Magnetic moments of Y5Co15C4 (P4/mmm)

The starting structure is that of Y5Rh15B4 (P4/mmm), with Rh replaced by Co, and B replaced by C.

Method
VASP relaxed the atoms and the lattice in PBE, with PBE PAW potentials (C, Co, Y_sv), a 520 eV cutoff, Gaussian smearing of 0.1 eV and 7×7×2 k-points along the computed cell's own vectors. The spins are collinear and spin–orbit coupling is left out, so no moment has an orbital part. An atom's moment is the part within a sphere round it, so the atoms' moments needn't add up to the cell's. In a test, such moments on V to Ni lay typically 0.2 to 0.4 μB from measured ordered moments.

Computing times, on virtual CPUs of a shared Intel Xeon server
Method | k-points | Work | Runs | Total CPU time
PBE (VASP) | 7×7×2 | 1 cell of 24 atoms, relaxed | 4 | 7.8 h
A total includes any relaxation, mostly from another method's geometry, and further runs for band edges, spin states, other properties or references, whose cells and meshes can differ.

The PBE formation energy is against the pure elements, each relaxed by the same method, and has no fitted corrections. In a test on known compounds, such values lay typically 0.05 eV per atom from measured enthalpies, and over 0.18 in one case of ten. It doesn't show whether the crystal is stable against other compounds.

Structure
The crystal is tetragonal (P4/mmm). Its 24-atom cell in JSON:
{"lattice_angstrom": [[3.9025, 0.0, 0.0], [0.0, 3.9025, 0.0], [0.0, 0.0, 19.3457]], "species": ["C", "C", "C", "C", "Co", "Co", "Co", "Co", "Co", "Co", "Co", "Co", "Co", "Co", "Co", "Co", "Co", "Co", "Co", "Y", "Y", "Y", "Y", "Y"], "fractional": [[0.5, 0.5, 0.192], [0.5, 0.5, 0.398], [0.5, 0.5, 0.602], [0.5, 0.5, 0.808], [0.5, 0.5, 0.9056], [0.5, 0.5, 0.0944], [0.5, 0.5, 0.2975], [0.5, 0.5, 0.5], [0.5, 0.5, 0.7025], [0.5, 0.0, 0.0], [0.5, 0.0, 0.2005], [0.5, 0.0, 0.3999], [0.5, 0.0, 0.6001], [0.5, 0.0, 0.7995], [0.0, 0.5, 0.0], [0.0, 0.5, 0.2005], [0.0, 0.5, 0.3999], [0.0, 0.5, 0.6001], [0.0, 0.5, 0.7995], [0.0, 0.0, 0.9024], [0.0, 0.0, 0.0976], [0.0, 0.0, 0.2999], [0.0, 0.0, 0.5], [0.0, 0.0, 0.7001]]}

Spin moments in μB, in the same order of atoms:
PBE: −0.02 0.00 0.00 −0.02 0.57 0.57 0.01 0.06 0.01 1.13 0.25 −0.04 −0.04 0.25 1.13 0.25 −0.04 −0.04 0.25 −0.18 −0.18 −0.02 0.00 −0.02

Results
Property | Method and value
Net spin moment of the 24-atom cell | PBE gives 3.68 μB
Formation energy | PBE gives −0.116 eV/atom
Volume | PBE gives 12.28 Å³ per atom

In PBE the state given has parallel spins, and no gap or one of under 0.1 eV. Its spins started with sizes of 2.5 μB on Co. The crystal was first relaxed from a start with parallel spins, and two other patterns of signs were then tried at that geometry. Both ended with much the same moments as the first. An order that wasn't tried may lie lower. The relaxation kept the symmetry of the atoms and their starting spins. Any distortions of under 0.02 Å were then averaged out.